Relaxed structures: Sr3Fe2O6

Films of Sr3Fe2O6 with (101) faces were cut to different thicknesses. Each has the bulk's composition, and bare surfaces. The in-plane lattice was held at the bulk's, and all atoms relaxed.

Sr3Fe2O6 (I4/mmm), spin-polarized, not the ground state, relaxed in r2SCAN:
{"group": "I4/mmm", "cell": {"a": 3.893, "c": 19.963}, "sites": [["Fe", "4e", 0, 0, 0.3987], ["O", "4e", 0, 0, 0.3039], ["O", "8g", 0, 0.5, 0.0851], ["Sr", "2a", 0, 0, 0], ["Sr", "4e", 0, 0, 0.1801]]}

Sr3Fe2O6 (I4/mmm), spin-polarized, not the ground state, relaxed in r2SCAN+rVV10:
{"group": "I4/mmm", "cell": {"a": 3.878, "c": 19.884}, "sites": [["Fe", "4e", 0, 0, 0.3992], ["O", "4e", 0, 0, 0.3039], ["O", "8g", 0, 0.5, 0.085], ["Sr", "2a", 0, 0, 0], ["Sr", "4e", 0, 0, 0.1802]]}

The (101) surface of Sr3Fe2O6 (I4/mmm), 3.7 Å film, spin-polarized, not the ground state, relaxed in r2SCAN:
11
Lattice="3.8928 0 0 -1.9464 10.1705 0 0 0 16.1069" pbc="T T F"
O 1.946 8.894 6.441
Fe 0 8.523 6.712
O 0 6.727 7.201
Sr 0 4.328 7.492
O 1.946 2.397 7.62
Sr 0 0.722 8.053
O 0 9.217 8.487
Sr 1.946 7.286 8.615
O 1.946 4.887 8.906
Fe 1.946 3.09 9.395
O 0 2.72 9.666

The (101) surface of Sr3Fe2O6 (I4/mmm), 3.7 Å film, spin-polarized, not the ground state, relaxed in PBEsol:
11
Lattice="3.8213 0 0 -1.9106 10.1264 0 0 0 16.1069" pbc="T T F"
O 1.911 8.87 6.441
Fe 0 8.49 6.713
O 0 6.694 7.198
Sr 0 4.303 7.494
O 1.911 2.397 7.606
Sr 0 0.719 8.053
O 0 9.167 8.501
Sr 1.911 7.261 8.613
O 1.911 4.869 8.909
Fe 1.911 3.074 9.394
O 0 2.693 9.666

The (101) surface of Sr3Fe2O6 (I4/mmm), 3.7 Å film, spin-polarized, not the ground state, relaxed in r2SCAN+rVV10:
11
Lattice="3.8778 0 0 -1.9389 10.1264 0 0 0 16.1069" pbc="T T F"
O 1.939 8.861 6.436
Fe 0 8.488 6.706
O 0 6.694 7.195
Sr 0 4.304 7.489
O 1.939 2.39 7.62
Sr 0 0.719 8.053
O 0 9.174 8.487
Sr 1.939 7.259 8.618
O 1.939 4.869 8.912
Fe 1.939 3.075 9.401
O 0 2.702 9.671

The (101) surface of Sr3Fe2O6 (I4/mmm), 7.5 Å film, spin-polarized, not the ground state, relaxed in r2SCAN:
22
Lattice="3.8928 0 0 -1.9464 10.1705 0 0 0 19.8544" pbc="T T F"
O 1.946 8.779 6.305
Fe 0 8.396 6.589
O 0 6.664 7.216
Sr 0 4.278 7.525
O 1.946 2.539 7.605
Sr 0 0.705 7.89
O 0 9.338 8.276
Sr 1.946 7.339 8.711
O 1.946 4.885 9.227
Fe 1.946 3.006 9.501
O 0 2.657 9.635
O 1.946 9.679 10.219
Fe 0 9.329 10.353
O 0 7.45 10.627
Sr 0 4.997 11.144
O 1.946 2.998 11.578
Sr 0 1.46 11.964
O 0 9.797 12.25
Sr 1.946 8.058 12.33
O 1.946 5.672 12.638
Fe 1.946 3.939 13.266
O 0 3.556 13.55

The (101) surface of Sr3Fe2O6 (I4/mmm), 7.5 Å film, spin-polarized, not the ground state, relaxed in PBEsol:
22
Lattice="3.8213 0 0 -1.9106 10.1264 0 0 0 19.8544" pbc="T T F"
O 1.911 8.811 6.41
Fe 0 8.389 6.653
O 0 6.657 7.242
Sr 0 4.306 7.648
O 1.911 2.459 7.735
Sr 0 0.699 7.954
O 0 9.28 8.413
Sr 1.911 7.31 8.768
O 1.911 4.867 9.206
Fe 1.911 2.868 9.544
O 0 2.693 9.618
O 1.911 9.589 10.236
Fe 0 9.414 10.31
O 0 7.415 10.649
Sr 0 4.973 11.086
O 1.911 3.002 11.442
Sr 0 1.457 11.901
O 0 9.824 12.119
Sr 1.911 7.976 12.206
O 1.911 5.625 12.613
Fe 1.911 3.893 13.202
O 0 3.471 13.444

The (101) surface of Sr3Fe2O6 (I4/mmm), 7.5 Å film, spin-polarized, not the ground state, relaxed in r2SCAN+rVV10:
22
Lattice="3.8778 0 0 -1.9389 10.1264 0 0 0 19.8544" pbc="T T F"
O 1.939 8.744 6.305
Fe 0 8.36 6.589
O 0 6.631 7.222
Sr 0 4.256 7.528
O 1.939 2.522 7.607
Sr 0 0.705 7.89
O 0 9.294 8.28
Sr 1.939 7.311 8.718
O 1.939 4.863 9.231
Fe 1.939 2.986 9.505
O 0 2.637 9.639
O 1.939 9.646 10.216
Fe 0 9.296 10.349
O 0 7.419 10.623
Sr 0 4.971 11.136
O 1.939 2.988 11.575
Sr 0 1.451 11.964
O 0 9.76 12.247
Sr 1.939 8.026 12.326
O 1.939 5.651 12.632
Fe 1.939 3.922 13.265
O 0 3.538 13.549

The (101) surface of Sr3Fe2O6 (I4/mmm), 11.2 Å film, spin-polarized, not the ground state, relaxed in r2SCAN:
33
Lattice="3.8928 0 0 -1.9464 10.1705 0 0 0 23.6019" pbc="T T F"
O 1.946 8.783 6.293
Fe 0 8.386 6.565
O 0 6.662 7.203
Sr 0 4.283 7.499
O 1.946 2.542 7.584
Sr 0 0.701 7.856
O 0 9.33 8.266
Sr 1.946 7.327 8.711
O 1.946 4.904 9.217
Fe 1.946 3.015 9.474
O 0 2.703 9.553
O 1.946 9.62 10.174
Fe 0 9.293 10.271
O 0 7.436 10.66
Sr 0 4.964 11.145
O 1.946 3.082 11.479
Sr 0 1.443 11.801
O 0 9.975 12.123
Sr 1.946 8.093 12.457
O 1.946 5.622 12.942
Fe 1.946 3.765 13.331
O 0 3.438 13.428
O 0 0.184 14.049
Fe 0 10.043 14.128
O 0 8.154 14.385
Sr 0 5.73 14.891
O 1.946 3.727 15.336
Sr 0 2.185 15.746
O 1.946 0.344 16.018
Sr 1.946 8.774 16.103
O 1.946 6.395 16.399
Fe 1.946 4.671 17.037
O 0 4.274 17.309

The (101) surface of Sr3Fe2O6 (I4/mmm), 11.2 Å film, spin-polarized, not the ground state, relaxed in PBEsol:
33
Lattice="3.8213 0 0 -1.9106 10.1264 0 0 0 23.6019" pbc="T T F"
O 1.911 8.819 6.42
Fe 0 8.4 6.674
O 0 6.676 7.27
Sr 0 4.335 7.678
O 1.911 2.475 7.76
Sr 0 0.715 7.962
O 0 9.295 8.405
Sr 1.911 7.316 8.816
O 1.911 4.914 9.256
O 0 2.758 9.611
Fe 1.911 2.9 9.564
O 1.911 9.573 10.237
Fe 0 9.344 10.305
O 0 7.437 10.703
Sr 0 4.972 11.146
O 1.911 3.07 11.461
Sr 0 1.437 11.801
O 0 9.931 12.141
Sr 1.911 8.029 12.456
O 1.911 5.564 12.899
Fe 1.911 3.657 13.297
O 0 3.427 13.365
O 0 0.116 13.991
Fe 0 10.101 14.038
O 0 8.087 14.345
Sr 0 5.685 14.786
O 1.911 3.706 15.197
Sr 0 2.159 15.639
O 1.911 0.4 15.842
Sr 1.911 8.666 15.924
O 1.911 6.325 16.332
Fe 1.911 4.601 16.928
O 0 4.182 17.182

The (101) surface of Sr3Fe2O6 (I4/mmm), 11.2 Å film, spin-polarized, not the ground state, relaxed in r2SCAN+rVV10:
33
Lattice="3.8778 0 0 -1.9389 10.1264 0 0 0 23.6019" pbc="T T F"
O 1.939 8.749 6.301
Fe 0 8.351 6.574
O 0 6.631 7.216
Sr 0 4.264 7.514
O 1.939 2.524 7.594
Sr 0 0.702 7.864
O 0 9.287 8.277
Sr 1.939 7.297 8.728
O 1.939 4.882 9.229
Fe 1.939 2.988 9.484
O 0 2.684 9.562
O 1.939 9.582 10.178
Fe 0 9.264 10.274
O 0 7.403 10.663
Sr 0 4.945 11.146
O 1.939 3.069 11.482
Sr 0 1.437 11.801
O 0 9.932 12.12
Sr 1.939 8.056 12.456
O 1.939 5.598 12.939
Fe 1.939 3.737 13.328
O 0 3.419 13.424
O 0 0.19 14.039
Fe 0 10.012 14.118
O 0 8.119 14.373
Sr 0 5.703 14.874
O 1.939 3.714 15.325
Sr 0 2.172 15.738
O 1.939 0.35 16.008
Sr 1.939 8.737 16.088
O 1.939 6.37 16.386
Fe 1.939 4.649 17.028
O 0 4.252 17.301
